Crystal record: TaVW2S8 (Pmm2)

This crystal was derived from TaNbW2S8 (Pmm2; itself made from WS2 by substitution) by replacing Nb by V.

Method
VASP relaxed the cell in PBE+D3(BJ), with PBE PAW potentials (S, V_sv, Ta_pv, W_sv), a 500 eV cutoff, Gaussian smearing of 0.1 eV. That geometry also served for r2SCAN (VASP).

Computing times, on virtual CPUs of a shared server
Method | k-points | One run
PBE+D3(BJ) (VASP) | 10×3×6 | 5 min on 8 CPUs
r2SCAN (VASP) | 10×3×6 | 8.4 min on 12 CPUs
One run is the wall time to compute the 12-atom cell from scratch, at fixed geometry with those k-points, plus any analysis of its bands, orbitals and charges, which differs between methods.

The density of states is a broadened average over interpolated bands, and can be 20% or more from the value at the Fermi level itself. The formation energy's elemental references include the S8 molecule. The spins were started parallel, and another order may lie lower.

Structure
The crystal is orthorhombic (Pmm2). Its primitive cell in fractional coordinates:
a, b, c = 3.192, 11.956, 5.519 Å; α, β, γ = 90°, 90°, 90°
S 0.5 0.1305 0.1574
S 0 0.6305 0.3329
S 0.5 0.8695 0.1574
S 0 0.3695 0.3329
S 0 0.1268 0.6766
S 0.5 0.6304 0.8327
S 0 0.8732 0.6766
S 0.5 0.3696 0.8327
V 0.5 0 0.8341
Ta 0 0 0.334
W 0.5 0.5 0.1662
W 0 0.5 0.6663

Properties
Property | Method and value
Formation energy (eV/atom) | PBE+D3(BJ) gives −1.004
Spin moment per atom (μB) | PBE+D3(BJ) gives 0.11, r2SCAN gives 0.15
Volume per atom (Å³) | PBE+D3(BJ) gives 17.55
Density of states within 0.4 eV of E_F (states/eV per atom) | PBE+D3(BJ) gives 0.30, r2SCAN gives 0.16

It has no band gap in PBE+D3(BJ), and the states at the Fermi level are mainly V d and Ta d.